Relaxed structures: Sr4Ni3PdIn4

Biaxial strain was applied to Sr4Ni3PdIn4 in the (010) plane. Positive strain is tensile. Indices refer to the conventional cell of the ordered crystal (Pm). The atoms and the rest of the lattice relaxed, so that the only stress is the imposed one.

Sr4Ni3PdIn4 (Pm), -2% biaxial strain in the (010) plane, relaxed in r2SCAN (VASP):
{"group": "Pm", "cell": {"a": 7.377, "b": 4.615, "c": 8.212, "beta": 90.41}, "sites": [["In", "1a", 0.3532, 0, 0.0661], ["In", "1a", 0.8579, 0, 0.4252], ["In", "1b", 0.1534, 0.5, 0.5652], ["In", "1b", 0.6424, 0.5, 0.9426], ["Ni", "1a", 0.2113, 0, 0.3787], ["Ni", "1a", 0.7098, 0, 0.1208], ["Ni", "1b", 0.2894, 0.5, 0.8794], ["Pd", "1b", 0.7822, 0.5, 0.6216], ["Sr", "1a", 0.4693, 0, 0.6781], ["Sr", "1a", 0.9703, 0, 0.8244], ["Sr", "1b", 0.0333, 0.5, 0.1747], ["Sr", "1b", 0.5276, 0.5, 0.3233]]}

Sr4Ni3PdIn4 (Pm), -2% biaxial strain in the (010) plane, relaxed in PBEsol (VASP):
{"group": "Pm", "cell": {"a": 7.286, "b": 4.556, "c": 8.134, "beta": 90.31}, "sites": [["In", "1a", 0.3525, 0, 0.0659], ["In", "1a", 0.857, 0, 0.4258], ["In", "1b", 0.1539, 0.5, 0.5652], ["In", "1b", 0.6433, 0.5, 0.9422], ["Ni", "1a", 0.2135, 0, 0.3786], ["Ni", "1a", 0.7114, 0, 0.1207], ["Ni", "1b", 0.2875, 0.5, 0.8795], ["Pd", "1b", 0.7811, 0.5, 0.6213], ["Sr", "1a", 0.4696, 0, 0.6781], ["Sr", "1a", 0.971, 0, 0.8248], ["Sr", "1b", 0.0324, 0.5, 0.1752], ["Sr", "1b", 0.5269, 0.5, 0.3228]]}

Sr4Ni3PdIn4 (Pm), -1% biaxial strain in the (010) plane, relaxed in r2SCAN (VASP):
{"group": "Pm", "cell": {"a": 7.452, "b": 4.561, "c": 8.295, "beta": 90.41}, "sites": [["In", "1a", 0.3542, 0, 0.0648], ["In", "1a", 0.8589, 0, 0.4262], ["In", "1b", 0.1521, 0.5, 0.5636], ["In", "1b", 0.6418, 0.5, 0.9437], ["Ni", "1a", 0.2115, 0, 0.3779], ["Ni", "1a", 0.7104, 0, 0.1222], ["Ni", "1b", 0.2892, 0.5, 0.8785], ["Pd", "1b", 0.7813, 0.5, 0.6227], ["Sr", "1a", 0.4686, 0, 0.6786], ["Sr", "1a", 0.97, 0, 0.8238], ["Sr", "1b", 0.0337, 0.5, 0.1749], ["Sr", "1b", 0.5283, 0.5, 0.3232]]}

Sr4Ni3PdIn4 (Pm), -1% biaxial strain in the (010) plane, relaxed in PBEsol (VASP):
{"group": "Pm", "cell": {"a": 7.361, "b": 4.504, "c": 8.217, "beta": 90.31}, "sites": [["In", "1a", 0.3536, 0, 0.0647], ["In", "1a", 0.8581, 0, 0.4268], ["In", "1b", 0.1524, 0.5, 0.5637], ["In", "1b", 0.6425, 0.5, 0.9431], ["Ni", "1a", 0.2137, 0, 0.3772], ["Ni", "1a", 0.712, 0, 0.1224], ["Ni", "1b", 0.2872, 0.5, 0.8782], ["Pd", "1b", 0.7804, 0.5, 0.6228], ["Sr", "1a", 0.4688, 0, 0.6784], ["Sr", "1a", 0.9707, 0, 0.8245], ["Sr", "1b", 0.0328, 0.5, 0.1752], ["Sr", "1b", 0.5277, 0.5, 0.3229]]}

Sr4Ni3PdIn4 (Pm), +1% biaxial strain in the (010) plane, relaxed in r2SCAN (VASP):
{"group": "Pm", "cell": {"a": 7.602, "b": 4.458, "c": 8.463, "beta": 90.41}, "sites": [["In", "1a", 0.3552, 0, 0.0625], ["In", "1a", 0.8594, 0, 0.4274], ["In", "1b", 0.1509, 0.5, 0.561], ["In", "1b", 0.6418, 0.5, 0.9454], ["Ni", "1a", 0.2113, 0, 0.3779], ["Ni", "1a", 0.7113, 0, 0.1236], ["Ni", "1b", 0.2889, 0.5, 0.8785], ["Pd", "1b", 0.78, 0.5, 0.6233], ["Sr", "1a", 0.4679, 0, 0.6805], ["Sr", "1a", 0.97, 0, 0.822], ["Sr", "1b", 0.0341, 0.5, 0.1756], ["Sr", "1b", 0.529, 0.5, 0.3222]]}

Sr4Ni3PdIn4 (Pm), +1% biaxial strain in the (010) plane, relaxed in PBEsol (VASP):
{"group": "Pm", "cell": {"a": 7.509, "b": 4.4, "c": 8.383, "beta": 90.31}, "sites": [["In", "1a", 0.355, 0, 0.0629], ["In", "1a", 0.8594, 0, 0.428], ["In", "1b", 0.1506, 0.5, 0.5615], ["In", "1b", 0.6417, 0.5, 0.9446], ["Ni", "1a", 0.2139, 0, 0.3756], ["Ni", "1a", 0.7131, 0, 0.1249], ["Ni", "1b", 0.2867, 0.5, 0.8766], ["Pd", "1b", 0.7791, 0.5, 0.6247], ["Sr", "1a", 0.4678, 0, 0.6798], ["Sr", "1a", 0.9706, 0, 0.8235], ["Sr", "1b", 0.0334, 0.5, 0.1755], ["Sr", "1b", 0.5288, 0.5, 0.3224]]}

Sr4Ni3PdIn4 (Pm), +2% biaxial strain in the (010) plane, relaxed in r2SCAN (VASP):
{"group": "Pm", "cell": {"a": 7.678, "b": 4.403, "c": 8.547, "beta": 90.41}, "sites": [["In", "1a", 0.3553, 0, 0.0615], ["In", "1a", 0.8592, 0, 0.4279], ["In", "1b", 0.1508, 0.5, 0.5597], ["In", "1b", 0.6423, 0.5, 0.9461], ["Ni", "1a", 0.211, 0, 0.3785], ["Ni", "1a", 0.7119, 0, 0.1238], ["Ni", "1b", 0.2887, 0.5, 0.8794], ["Pd", "1b", 0.7793, 0.5, 0.6231], ["Sr", "1a", 0.4677, 0, 0.6816], ["Sr", "1a", 0.9702, 0, 0.8209], ["Sr", "1b", 0.0343, 0.5, 0.1761], ["Sr", "1b", 0.5293, 0.5, 0.3213]]}

Sr4Ni3PdIn4 (Pm), +2% biaxial strain in the (010) plane, relaxed in PBEsol (VASP):
{"group": "Pm", "cell": {"a": 7.584, "b": 4.344, "c": 8.466, "beta": 90.31}, "sites": [["In", "1a", 0.3553, 0, 0.0621], ["In", "1a", 0.8595, 0, 0.4284], ["In", "1b", 0.1502, 0.5, 0.5604], ["In", "1b", 0.6418, 0.5, 0.9452], ["Ni", "1a", 0.214, 0, 0.3753], ["Ni", "1a", 0.7136, 0, 0.1256], ["Ni", "1b", 0.2862, 0.5, 0.8766], ["Pd", "1b", 0.7785, 0.5, 0.6252], ["Sr", "1a", 0.4673, 0, 0.6807], ["Sr", "1a", 0.9705, 0, 0.8227], ["Sr", "1b", 0.0337, 0.5, 0.1759], ["Sr", "1b", 0.5292, 0.5, 0.3219]]}

Sr4Ni3PdIn4 (Pm), +2% biaxial strain in the (010) plane, other dimensions held, relaxed in r2SCAN (VASP):
{"group": "Pm", "cell": {"a": 7.678, "b": 4.508, "c": 8.547, "beta": 90.41}, "sites": [["In", "1a", 0.3548, 0, 0.062], ["In", "1a", 0.858, 0, 0.427], ["In", "1b", 0.1516, 0.5, 0.5608], ["In", "1b", 0.6431, 0.5, 0.9451], ["Ni", "1a", 0.2078, 0, 0.382], ["Ni", "1a", 0.709, 0, 0.121], ["Ni", "1b", 0.2919, 0.5, 0.8821], ["Pd", "1b", 0.7818, 0.5, 0.6208], ["Sr", "1a", 0.4686, 0, 0.6817], ["Sr", "1a", 0.9703, 0, 0.82], ["Sr", "1b", 0.0343, 0.5, 0.1769], ["Sr", "1b", 0.5288, 0.5, 0.3207]]}

Sr4Ni3PdIn4 (Pm), +2% biaxial strain in the (010) plane, other dimensions held, relaxed in PBEsol (VASP):
{"group": "Pm", "cell": {"a": 7.584, "b": 4.452, "c": 8.466, "beta": 90.31}, "sites": [["In", "1a", 0.3546, 0, 0.0627], ["In", "1a", 0.8585, 0, 0.4278], ["In", "1b", 0.1511, 0.5, 0.5614], ["In", "1b", 0.6426, 0.5, 0.9443], ["Ni", "1a", 0.2111, 0, 0.3782], ["Ni", "1a", 0.711, 0, 0.123], ["Ni", "1b", 0.2891, 0.5, 0.8791], ["Pd", "1b", 0.7809, 0.5, 0.6228], ["Sr", "1a", 0.4683, 0, 0.681], ["Sr", "1a", 0.9706, 0, 0.8217], ["Sr", "1b", 0.0335, 0.5, 0.1768], ["Sr", "1b", 0.5288, 0.5, 0.3212]]}
